EuMoCoP2 (I-4m2)

This crystal was derived from BaFeCoP2 (I-4m2) by replacing Ba by Eu, then replacing Fe by Mo.

Our DFT code relaxed the cell in PBEsol, with our DFT code's soft PAW datasets, plane waves to 420 eV, Gaussian smearing of 0.1 eV. That geometry also served for PBEsol+SOC (VASP).

Computing times, on virtual CPUs of a shared AMD EPYC server
Method | k-points | One run
PBEsol (our DFT code) | 11×11×11 | 2.1 min on 1 CPU
PBEsol+SOC (VASP) | 11×11×11 | not given
r2SCAN (our DFT code) | 11×11×11 | 3.1 min on 1 CPU
One run is the wall time to compute the 5-atom cell from scratch, at fixed geometry with those k-points, plus any analysis of its bands, orbitals and charges, which differs between methods.

The formation energy's elemental references include orthorhombic P. PBEsol: Without U the 4f levels lie too near the Fermi level. PBEsol+SOC: Without U the 4f levels lie too near the Fermi level; the spins' axis needn't be the easy one; such a functional's orbital moments tend to be too small, by 30 to 50% in metallic Fe and Co and several times over in CoO; the orbital moments and any gap depend on which of an open shell's states the run finds, which needn't be the lowest. Bulk EuMoCoP2 was computed with parallel spins. At its relaxed geometry under PBEsol, the lower of two antiparallel starts ends about 20 meV per magnetic atom higher, and no other order was tried.

Tetragonal, I-4m2 (No. 119), with a = 3.956 Å, c = 10.268 Å
P 4e (0, 0, 0.3659)
Mo 2c (0, 1/2, 1/4)
Co 2d (1/2, 0, 1/4)
Eu 2a (0, 0, 0)

Property | PBEsol | PBEsol+SOC
Formation energy (eV/atom) | −0.860 | n/a
Spin moment per atom (μB) | 1.36 | 1.35
Volume per atom (Å³) | 16.07 | n/a
Bulk modulus (GPa) | 90 | n/a

It has no band gap in PBEsol, and the states at the Fermi level are mainly Eu f and Mo d. The machine-learned potential MACE-MPA-0 disagrees on the bulk modulus, giving 55 GPa. The hybrid HSE06 in our DFT code has no result, as its electronic state failed the program's own checks. The hybrid HSE03 in our DFT code has no result, as its electronic state failed the program's own checks.

At 0 K, PBEsol finds no imaginary vibration at the zone centre.